Relaxed structures: Y3RhPd2InSn2

Films of Y3RhPd2InSn2 with (110) faces were cut to different thicknesses. Each has the bulk's composition, and bare surfaces. Indices refer to the conventional cell of the ordered crystal (Amm2). On the hexagonal axes of the simpler crystal in which In and Sn aren't told apart, (110) is of the type {10-12}. The in-plane lattice was held at the bulk's, and all atoms relaxed.

The (110) surface of Y3RhPd2InSn2 (Amm2), 3.6 Å film, relaxed in r2SCAN:
18
Lattice="7.7002 0 0 0 13.9084 0 0 0 16.2001" pbc="T T F"
Y 7.099 4.217 6.932
Y 7.1 8.186 6.932
In 2.121 13.156 7.046
Y 3.427 6.202 7.287
Sn 5.697 1.59 7.443
Sn 5.698 10.814 7.443
Pd 0.718 1.538 7.801
Pd 0.718 10.865 7.801
Rh 4.655 13.156 8.046
Rh 0.805 6.202 8.154
Pd 4.568 3.911 8.399
Pd 4.568 8.493 8.399
Sn 1.847 3.86 8.757
Sn 1.847 8.544 8.757
Y 7.277 13.156 8.913
In 5.971 6.202 9.154
Y 3.249 1.232 9.269
Y 3.249 11.171 9.269

The (110) surface of Y3RhPd2InSn2 (Amm2), 5.3 Å film, relaxed in r2SCAN:
27
Lattice="7.7002 0 0 0 13.9084 0 0 0 17.9816" pbc="T T F"
Pd 0.552 11.487 6.724
Y 7.03 3.959 6.779
Sn 5.517 11.351 6.926
In 2.401 13.476 7.17
Y 3.563 6.551 7.282
Rh 0.935 6.351 7.566
Y 7.239 8.824 7.638
Sn 5.53 1.302 7.946
Pd 0.582 1.678 7.964
Y 2.882 10.468 8.202
Sn 1.975 4.016 8.292
Pd 4.662 3.84 8.522
In 6.311 5.951 8.991
Rh 4.442 12.905 8.991
Y 7.51 12.905 8.991
Pd 4.662 8.062 9.459
Sn 1.975 7.886 9.689
Y 2.882 1.434 9.779
Pd 0.582 10.224 10.017
Sn 5.53 10.6 10.036
Y 7.239 3.078 10.344
Rh 0.935 5.551 10.416
Y 3.563 5.351 10.7
In 2.401 12.335 10.812
Sn 5.517 0.551 11.056
Y 7.03 7.943 11.203
Pd 0.552 0.415 11.258

The (110) surface of Y3RhPd2InSn2 (Amm2), 7.1 Å film, relaxed in r2SCAN:
36
Lattice="7.7002 0 0 0 13.9084 0 0 0 19.7632" pbc="T T F"
Y 7.025 3.875 6.613
Pd 0.551 11.551 6.892
Sn 5.406 11.928 6.893
Y 3.434 6.496 7.204
In 2.624 13.448 7.226
Rh 0.829 6.325 7.535
Sn 5.56 1.087 7.564
Pd 0.659 1.594 7.773
Y 7.136 9.052 7.773
Pd 4.643 3.793 8.186
Sn 1.894 3.994 8.245
Y 2.954 10.507 8.389
In 6.233 5.975 8.826
Y 7.588 13.032 9.089
Rh 4.632 12.993 9.348
Pd 4.536 8.114 9.421
Sn 1.77 7.762 9.588
Y 3.141 1.546 9.717
Y 6.992 2.9 10.046
Sn 5.62 10.592 10.175
Pd 0.686 10.24 10.342
Rh 0.782 5.362 10.416
Y 3.738 5.323 10.675
In 2.383 12.38 10.937
Y 6.805 7.848 11.375
Sn 5.745 0.452 11.518
Pd 0.792 0.653 11.578
Pd 4.509 2.853 11.99
Y 3.286 9.302 11.99
Sn 1.71 3.359 12.2
Rh 4.679 12.03 12.228
In 6.474 4.906 12.538
Y 7.284 11.858 12.559
Sn 1.556 6.427 12.87
Pd 4.401 6.804 12.871
Y 3.175 0.571 13.15
